Tetragonal Y4ScP5 from first principles

The starting structure is a calculated one from the Alexandria database (agm006088694).

How was it computed?
VASP relaxed the cell in r2SCAN, with PBE PAW potentials (P, Sc_sv, Y_sv), a 500 eV cutoff, Gaussian smearing of 0.1 eV. A copy was also relaxed with PBEsol (VASP), the machine-learned potential PET-OMat-S and OFR2 (VASP).

Computing times, on virtual CPUs of a shared Intel Xeon server
Method | k-points | One run
r2SCAN (VASP) | 6×6×6 | not given
r2SCAN (GPAW) | 6×6×6 | 29 min on 8 CPUs
PBEsol (VASP) | 6×6×6 | not given
rSCAN (Quantum ESPRESSO) | 6×6×6 | not given
OFR2 (VASP) | 6×6×6 | not given
HSE06 (VASP) | 6×6×6 | not given
PET-OMat-S | n/a | under 1 s on 1 CPU
One run is the wall time to compute the 10-atom cell from scratch, at fixed geometry with those k-points, plus any analysis of its bands, orbitals and charges, which differs between methods. HSE06 (VASP) takes its exact exchange from every second k-point along each axis.

The formation energy's elemental references include orthorhombic P. OFR2 is an orbital-free form of r2SCAN, made for metals, which takes the density's Laplacian in place of the kinetic energy density. The density of states is a broadened average over interpolated bands, and can be 20% or more from the value at the Fermi level itself.

Where are the atoms?
The crystal is tetragonal (I4/m). Its primitive cell in fractional coordinates:
a, b, c = 6.876, 6.876, 6.876 Å; α, β, γ = 99.63°, 99.63°, 131.71°
P 0.5 0.5 0
P 0.0973 0.7074 0.8048
P 0.9027 0.2926 0.1952
P 0.2926 0.0973 0.3899
P 0.7074 0.9027 0.6101
Sc 0 0 0
Y 0.2006 0.4018 0.6024
Y 0.7994 0.5982 0.3976
Y 0.5982 0.2006 0.7987
Y 0.4018 0.7994 0.2013

What is known of its stability?
At 0 K, PET-OMat-S finds no imaginary vibration in a supercell of 80 atoms.

What does the calculation predict?
Property | Method and value
Formation energy (eV/atom) | r2SCAN gives −1.829, PBEsol gives −1.632, PET-OMat-S gives −1.610, OFR2 gives −1.730
Volume per atom (Å³) | r2SCAN gives 22.15, PBEsol gives 21.23, PET-OMat-S gives 22.04, OFR2 gives 21.58
Bulk modulus (GPa) | PET-OMat-S gives 84
Density of states at E_F (states/eV per atom) | r2SCAN gives 0.08, PBEsol gives 0.12, OFR2 gives 0.10

It has no band gap in r2SCAN, and the states at the Fermi level are mainly Y d and P p. It has none in HSE06 either.